LaMn2AlGaB (P4mm)

This crystal was modelled from LaMn2Al2C (P4/mmm) by replacing 50% of the Al by Ga in an ordered pattern, then replacing C by B.

How was it computed?
PBEsol: plane-wave DFT (our DFT code), gave the structure
SevenNet-0: machine-learned potential, relaxed for itself
r2SCAN: meta-GGA DFT (our DFT code), relaxed for itself

Computing times, on virtual CPUs of a shared AMD EPYC server
Method | k-points | One run
PBEsol (our DFT code) | 10×10×7 | 76 s on 1 CPU
r2SCAN (our DFT code) | 10×10×7 | 86 s on 1 CPU
MS-PBEl (VASP) | 10×10×7 | not given
SevenNet-0 | n/a | under 1 s on 1 CPU
PBEsol+DMFT (w2dynamics) | 10×10×8 | not given
One run is the wall time to compute the 6-atom cell from scratch, at fixed geometry with those k-points, plus any analysis of its bands, orbitals and charges, which differs between methods. DMFT's k-points and times are for primitive cells, which can have fewer atoms, and one run covers its bands and all the iterations of its loop.

The formation energy's elemental references include antiferromagnetic fcc Mn. The density of states is a broadened average over interpolated bands, and can be 20% or more from the value at the Fermi level itself. Bulk LaMn2AlGaB was computed with parallel spins. At its relaxed geometry under PBEsol, the lower of two antiparallel starts ends within 15 meV per magnetic atom, so the true order is left open.

What does the calculation predict?
Formation energy (eV/atom): PBEsol gives −0.386, SevenNet-0 gives −0.459
Spin moment per atom (μB): PBEsol gives 0.38, r2SCAN gives 0.78
Volume per atom (Å³): PBEsol gives 15.30, SevenNet-0 gives 15.89
Bulk modulus (GPa): PBEsol gives 126, SevenNet-0 gives 121
Density of states at E_F (states/eV per atom): PBEsol gives 0.62, r2SCAN gives 0.45
Shear modulus (GPa): PBEsol gives 90, SevenNet-0 gives 56

It has no band gap in PBEsol, and the states at the Fermi level are mainly Mn d. r2SCAN-L in the program VASP has no result, as it failed a test of convergence. Dynamical mean-field theory (PBEsol+DMFT in w2dynamics; U = 6 eV and J = 0.76 eV on Mn d; no 4f states) describes the paramagnet at 600 K. Such results depend on U and J. The paramagnet is a metal whose quasiparticles are damped, so its mass enhancement is rough. It has a mass enhancement of 2.6 and unscreened d moments of up to 1.2 μB.

What is known of its stability?
At 0 K, PBEsol finds no imaginary vibration at the zone centre.

Where are the atoms?
The crystal is tetragonal (P4mm). Its primitive cell in POSCAR format:
LaMn2AlGaB
1.0
4.0114 0 0
0 4.0114 0
0 0 5.7038
B Ga Al Mn La
1 1 1 2 1
Direct
0 0 0.508
0.5 0.5 0.2383
0.5 0.5 0.7534
0 0.5 0.4971
0.5 0 0.4971
0 0 0.0061